Trigonal TiNb3Pd12 from first principles

This crystal was built from TiPd3 (P63/mmc) by replacing 75% of the Ti by Zr in an ordered pattern, then replacing Zr by Nb.

Structure relaxed by r2SCAN in our DFT code. Relaxed separately: the hybrid HSE06 (our DFT code), PBEsol (our DFT code) and the machine-learned potential SevenNet-0.

Computing times, on virtual CPUs of a shared AMD EPYC server
Method | k-points | One run
r2SCAN (our DFT code) | 7×7×4 | 1.7 min on 1 CPU
r2SCAN (VASP) | 7×7×4 | not given
PBEsol (our DFT code) | 7×7×4 | 68 s on 1 CPU
HSE03 (our DFT code) | 7×7×4 | 49 s on 16 CPUs
HSE06 (our DFT code) | 7×7×4 | 52 s on 16 CPUs
SevenNet-0 | n/a | under 1 s on 1 CPU
One run is the wall time to compute the 16-atom cell from scratch, at fixed geometry with those k-points, plus any analysis of its bands, orbitals and charges, which differs between methods.

HSE06 tends to make a metal's bands too wide and its moments too large, so a GGA is often nearer to measurement. The density of states is a broadened average over interpolated bands, and can be 20% or more from the value at the Fermi level itself.

{"space_group": "P-3m1 (No. 164)", "abc_angstrom": [5.523, 5.523, 9.198], "angles": [90, 90, 120], "sites": [["Nb", "1a", 0, 0, 0], ["Ti", "1b", 0, 0, 0.5], ["Nb", "2d", 0.3333, 0.6667, 0.2524], ["Pd", "3e", 0, 0.5, 0], ["Pd", "3f", 0, 0.5, 0.5], ["Pd", "6i", 0.3319, 0.166, 0.2509]]}

At 0 K, PBEsol finds no imaginary vibration at the zone centre, though SevenNet-0 finds a vibration that is very soft or unstable.

Property | Method and value
Formation energy (eV/atom) | r2SCAN gives −0.437, HSE06 gives −0.536, PBEsol gives −0.460, SevenNet-0 gives −0.492
Volume per atom (Å³) | r2SCAN gives 15.19, HSE06 gives 15.07, PBEsol gives 14.88, SevenNet-0 gives 15.62
Bulk modulus (GPa) | SevenNet-0 gives 190
Density of states within 0.4 eV of E_F (states/eV per atom) | r2SCAN gives 0.82, HSE06 gives 0.60, PBEsol gives 0.87
Highest phonon at Γ (cm⁻¹) | PBEsol gives 226, SevenNet-0 gives 194

It has no band gap in r2SCAN, and the states at the Fermi level are mainly Nb d and Pd d. It has none in HSE03 or HSE06 either.